Relaxed structures: Zr2Ti3

One point defect at a time was put into Zr2Ti3: Ti vacancy (site 4 of 6); Zr-on-Ti antisite (site 4 of 6); Zr vacancy (next to 6 Ti and 6 Zr). The perfect cell has 30 atoms. Its lattice was held, and the atoms relaxed.

Zr2Ti3 (Cm), relaxed in PBEsol:
{"group": "Cm", "cell": {"a": 10.969, "b": 3.045, "c": 11.424, "beta": 93.66}, "sites": [["Ti", "2a", 0.0313, 0, 0.1757], ["Ti", "2a", 0.2447, 0, 0.7847], ["Ti", "2a", 0.2651, 0.5, 0.2053], ["Ti", "2a", 0.3318, 0.5, 0.5948], ["Ti", "2a", 0.3706, 0, 0.0188], ["Ti", "2a", 0.4568, 0.5, 0.8234], ["Zr", "2a", 0.0614, 0.5, 0.6312], ["Zr", "2a", 0.1382, 0.5, 0.9755], ["Zr", "2a", 0.1705, 0, 0.417], ["Zr", "2a", 0.4297, 0, 0.3737]]}

A neutral Ti vacancy (site 4 of 6) in Zr2Ti3 (Cm), 30-atom cell, relaxed in PBEsol:
29
Lattice="5.4844 -4.5668 0.0278 -5.4844 -4.5668 -0.0278 0.7877 0 -11.397" pbc="T T T"
Zr -0.731 -7.62 -11.133
Zr -0.776 -4.567 -11.073
Zr -0.731 -1.513 -11.133
Ti -4.321 -4.567 -9.452
Ti 1.122 -6.078 -9.363
Ti 1.122 -3.055 -9.363
Ti -2.039 -6.216 -8.921
Ti 3.529 -4.567 -8.888
Ti -2.039 -2.918 -8.921
Zr -0.071 -7.616 -7.173
Zr -0.255 -4.567 -7.216
Zr -0.071 -1.518 -7.173
Ti 2.349 -6.001 -6.798
Ti 2.349 -3.133 -6.798
Zr -1.598 -6.092 -4.809
Zr -1.598 -3.041 -4.809
Zr 3.917 -4.567 -4.732
Zr 0.99 -4.567 -4.333
Zr 1.022 -7.61 -4.205
Zr 1.022 -1.523 -4.205
Ti -2.727 -4.567 -2.364
Ti 2.699 -6.06 -2.346
Ti 2.699 -3.073 -2.346
Ti -0.232 -6.069 -2.004
Ti 5.277 -4.567 -1.968
Ti -0.232 -3.065 -2.004
Ti 1.439 -7.584 -0.22
Ti 1.431 -4.567 -0.193
Ti 1.439 -1.55 -0.22

A neutral Zr-on-Ti antisite (site 4 of 6) in Zr2Ti3 (Cm), 30-atom cell, relaxed in PBEsol:
30
Lattice="5.4844 -4.5668 0.0278 -5.4844 -4.5668 -0.0278 0.7877 0 -11.397" pbc="T T T"
Zr -0.749 -7.613 -11.138
Zr -0.745 -4.567 -11.13
Zr -0.749 -1.52 -11.138
Ti -4.39 -4.567 -9.452
Ti 1.115 -6.114 -9.389
Ti 1.115 -3.019 -9.389
Ti -2.057 -6.108 -9.006
Ti -2.057 -3.026 -9.006
Ti 3.394 -4.567 -8.931
Zr -0.235 -7.577 -7.205
Zr -0.144 -4.567 -7.221
Zr -0.235 -1.557 -7.205
Ti 2.299 -6.065 -6.756
Zr -3.185 -4.567 -6.767
Ti 2.299 -3.069 -6.756
Zr -1.514 -6.113 -4.714
Zr 3.968 -4.567 -4.748
Zr -1.514 -3.021 -4.714
Zr 1.072 -7.589 -4.223
Zr 1.083 -4.567 -4.244
Zr 1.072 -1.545 -4.223
Ti -2.731 -4.567 -2.36
Ti 2.754 -6.082 -2.32
Ti 2.754 -3.052 -2.32
Ti -0.193 -6.078 -1.989
Ti 5.283 -4.567 -1.979
Ti -0.193 -3.056 -1.989
Ti 1.431 -7.615 -0.224
Ti 1.436 -4.567 -0.195
Ti 1.431 -1.518 -0.224

A neutral Zr vacancy (next to 6 Ti and 6 Zr) in Zr2Ti3 (Cm), 30-atom cell, relaxed in PBEsol:
29
Lattice="5.4844 -4.5668 0.0278 -5.4844 -4.5668 -0.0278 0.7877 0 -11.397" pbc="T T T"
Zr -0.72 -4.567 -11.24
Zr -0.693 -7.604 -11.129
Zr -0.693 -1.529 -11.129
Ti 1.094 -6.088 -9.372
Ti 1.094 -3.046 -9.372
Ti -4.344 -4.567 -9.323
Ti -1.994 -6.041 -8.979
Ti -1.994 -3.092 -8.979
Ti 3.422 -4.567 -8.912
Zr -0.237 -7.643 -7.156
Zr -0.237 -1.49 -7.156
Zr -0.082 -4.567 -7.032
Ti 2.302 -6.231 -6.819
Ti 2.302 -2.903 -6.819
Ti -3.079 -4.567 -6.716
Zr -1.472 -6.109 -4.64
Zr 3.165 -4.567 -4.636
Zr -1.472 -3.024 -4.64
Zr 1.095 -7.581 -4.384
Zr 1.095 -1.552 -4.384
Ti -2.798 -4.567 -2.443
Ti 2.827 -6.2 -2.29
Ti 2.827 -2.933 -2.29
Ti 5.173 -4.567 -2.184
Ti -0.083 -6.007 -2.043
Ti -0.083 -3.127 -2.043
Ti 1.421 -7.639 -0.211
Ti 1.49 -4.567 -0.167
Ti 1.421 -1.495 -0.211
